Relaxed structures: CoAl

Hydrostatic pressure was applied to CoAl. The atoms and the lattice relaxed at each pressure.

CoAl (Pm-3m), at 3 GPa, relaxed in PW91 (GPAW):
{"group": "Pm-3m", "cell": {"a": 2.839}, "sites": [["Al", "1a", 0, 0, 0], ["Co", "1b", 0.5, 0.5, 0.5]]}

CoAl (Pm-3m), at 3 GPa, relaxed in r2SCAN (GPAW):
{"group": "Pm-3m", "cell": {"a": 2.816}, "sites": [["Al", "1a", 0, 0, 0], ["Co", "1b", 0.5, 0.5, 0.5]]}

CoAl (Pm-3m), at 6 GPa, relaxed in PW91 (GPAW):
{"group": "Pm-3m", "cell": {"a": 2.825}, "sites": [["Al", "1a", 0, 0, 0], ["Co", "1b", 0.5, 0.5, 0.5]]}

CoAl (Pm-3m), at 6 GPa, relaxed in r2SCAN (GPAW):
{"group": "Pm-3m", "cell": {"a": 2.803}, "sites": [["Al", "1a", 0, 0, 0], ["Co", "1b", 0.5, 0.5, 0.5]]}

CoAl (Pm-3m), at 12 GPa, relaxed in PW91 (GPAW):
{"group": "Pm-3m", "cell": {"a": 2.8}, "sites": [["Al", "1a", 0, 0, 0], ["Co", "1b", 0.5, 0.5, 0.5]]}

CoAl (Pm-3m), at 12 GPa, relaxed in r2SCAN (GPAW):
{"group": "Pm-3m", "cell": {"a": 2.779}, "sites": [["Al", "1a", 0, 0, 0], ["Co", "1b", 0.5, 0.5, 0.5]]}
